Computed properties of Ba2ScGaTe5 (Cmc21)

Ba2ScGaTe5 was modelled from Ba2YGaTe5 (Cmc21) by replacing Y by Sc.

How was it computed?
Structure relaxed by LDA in the program VASP. Also run on that structure: the hybrid PBE0 (VASP). Relaxed separately: the machine-learned potential SevenNet-l3i5.

Computing times, on virtual CPUs of a shared server
Method | k-points | One run
LDA (VASP) | 5×5×2 | 3.3 min on 8 CPUs
PBE0 (VASP) | 3×3×1 | 3.7 min on 16 CPUs
SevenNet-l3i5 | n/a | under 1 s on 1 CPU
One run is the wall time to compute the 18-atom cell from scratch, at fixed geometry with those k-points, plus any analysis of its bands, orbitals and charges, which differs between methods.

Spin-orbit coupling is left out of the properties listed below, though the crystal holds Te.

Where are the atoms?
The crystal is orthorhombic, Cmc21 (No. 36), with a = 4.353 Å, b = 19.624 Å, c = 13.638 Å. Its sites are Ga 4a (0, 0.5604, 0.4306); Sc 4a (0, 0.2075, 0.5173); Te 4a (0, 0.6505, 0.0011), 4a (0, 0.2945, 0.1537), 4a (0, 0.6902, 0.3692), 4a (0, 0.4975, 0.2654), 4a (0, 0.0511, 0.5438); Ba 4a (0, 0.1309, 0.8134), 4a (0, 0.1211, 0.1851). Ba has 7 Te at 3.37 to 3.59 Å; Sc has 6 Te at 2.79 to 3.09 Å; Ga has 4 Te at 2.57 to 2.68 Å.

What does the calculation predict?
Property | Method and value
Band gap (eV) | LDA gives 0.38, PBE0 gives 1.73
Formation energy (eV/atom) | LDA gives −1.233, SevenNet-l3i5 gives −1.264
Volume per atom (Å³) | LDA gives 32.36, SevenNet-l3i5 gives 35.70
Bulk modulus (GPa) | SevenNet-l3i5 gives 26
Harmonic-mean electron mass (m_e) | LDA gives 0.193
Harmonic-mean hole mass (m_e) | LDA gives 0.37

In LDA the gap is direct; the valence edge is mainly Te p; the conduction edge is mainly Te p and Ga s.

What is known of its stability?
At 0 K, SevenNet-l3i5 finds no imaginary vibration in a supercell of 72 atoms.